Relaxed structures: K2AgBi

In K2AgBi, one Bi atom in 8 was replaced by Sn or Sb. All runs used one cell of 32 atoms, in which the atoms and the lattice relaxed.

K2AgBi (Cmcm), relaxed in r2SCAN (VASP):
{"group": "Cmcm", "cell": {"a": 10.628, "b": 8.491, "c": 6.36}, "sites": [["Ag", "4b", 0, 0.5, 0], ["Bi", "4c", 0, 0.231, 0.25], ["K", "8g", 0.1725, 0.1506, 0.75]]}

K2AgBi (Cmcm), relaxed in PBEsol (VASP):
{"group": "Cmcm", "cell": {"a": 10.565, "b": 8.369, "c": 6.293}, "sites": [["Ag", "4b", 0, 0.5, 0], ["Bi", "4c", 0, 0.2296, 0.25], ["K", "8g", 0.1733, 0.1521, 0.75]]}

Sn substituting for Bi in K2AgBi (Cmcm), 1 in 8, spin-polarized, relaxed in r2SCAN (VASP):
{"group": "Fmm2", "cell": {"a": 12.758, "b": 21.155, "c": 17.005}, "sites": [["Ag", "8d", 0.1247, 0, 0.5007], ["Ag", "8d", 0.1283, 0, 0.0021], ["Ag", "16e", 0.1249, 0.25, 0.7496], ["Bi", "4a", 0, 0, 0.6352], ["Bi", "8b", 0.25, 0.25, 0.1155], ["Bi", "8c", 0, 0.2499, 0.8839], ["Bi", "8d", 0.2482, 0, 0.3656], ["K", "8c", 0, 0.085, 0.8278], ["K", "8c", 0, 0.0851, 0.3245], ["K", "8c", 0, 0.1631, 0.0731], ["K", "8c", 0, 0.1633, 0.5752], ["K", "16e", 0.2483, 0.0855, 0.6755], ["K", "16e", 0.2489, 0.1635, 0.4246], ["Sn", "4a", 0, 0, 0.1292]]}

Sn substituting for Bi in K2AgBi (Cmcm), 1 in 8, spin-polarized, relaxed in PBEsol (VASP):
{"group": "Fmm2", "cell": {"a": 12.634, "b": 21.093, "c": 16.71}, "sites": [["Ag", "8d", 0.1243, 0, 0.5004], ["Ag", "8d", 0.1358, 0, 0.0038], ["Ag", "16e", 0.1248, 0.2498, 0.7499], ["Bi", "4a", 0, 0, 0.6361], ["Bi", "8b", 0.25, 0.25, 0.1148], ["Bi", "8c", 0, 0.2497, 0.8851], ["Bi", "8d", 0.2467, 0, 0.3632], ["K", "8c", 0, 0.0853, 0.8297], ["K", "8c", 0, 0.0864, 0.3245], ["K", "8c", 0, 0.163, 0.5764], ["K", "8c", 0, 0.1636, 0.0748], ["K", "16e", 0.249, 0.0862, 0.6741], ["K", "16e", 0.2492, 0.1631, 0.4238], ["Sn", "4a", 0, 0, 0.127]]}

Sb substituting for Bi in K2AgBi (Cmcm), 1 in 8, relaxed in r2SCAN (VASP):
{"group": "Fmm2", "cell": {"a": 12.696, "b": 21.216, "c": 16.949}, "sites": [["Ag", "8d", 0.1242, 0, 0.0021], ["Ag", "8d", 0.1246, 0, 0.5005], ["Ag", "16e", 0.1249, 0.2499, 0.2499], ["Bi", "4a", 0, 0, 0.6355], ["Bi", "8b", 0.25, 0.25, 0.1153], ["Bi", "8c", 0, 0.2496, 0.3847], ["Bi", "8d", 0.249, 0, 0.8667], ["K", "8c", 0, 0.0856, 0.3233], ["K", "8c", 0, 0.0866, 0.8251], ["K", "8c", 0, 0.1629, 0.0751], ["K", "8c", 0, 0.1636, 0.5755], ["K", "16e", 0.2483, 0.0858, 0.1746], ["K", "16e", 0.2496, 0.1638, 0.4246], ["Sb", "4a", 0, 0, 0.1318]]}

Sb substituting for Bi in K2AgBi (Cmcm), 1 in 8, relaxed in PBEsol (VASP):
{"group": "Fmm2", "cell": {"a": 12.56, "b": 21.092, "c": 16.708}, "sites": [["Ag", "8d", 0.1241, 0, 0.0022], ["Ag", "8d", 0.1247, 0, 0.5006], ["Ag", "16e", 0.1249, 0.2499, 0.2498], ["Bi", "4a", 0, 0, 0.6363], ["Bi", "8b", 0.25, 0.25, 0.1144], ["Bi", "8c", 0, 0.2496, 0.3854], ["Bi", "8d", 0.2488, 0, 0.8661], ["K", "8c", 0, 0.0859, 0.3243], ["K", "8c", 0, 0.087, 0.8257], ["K", "8c", 0, 0.1625, 0.0758], ["K", "8c", 0, 0.1631, 0.5759], ["K", "16e", 0.2483, 0.0862, 0.174], ["K", "16e", 0.2497, 0.1635, 0.4237], ["Sb", "4a", 0, 0, 0.1328]]}
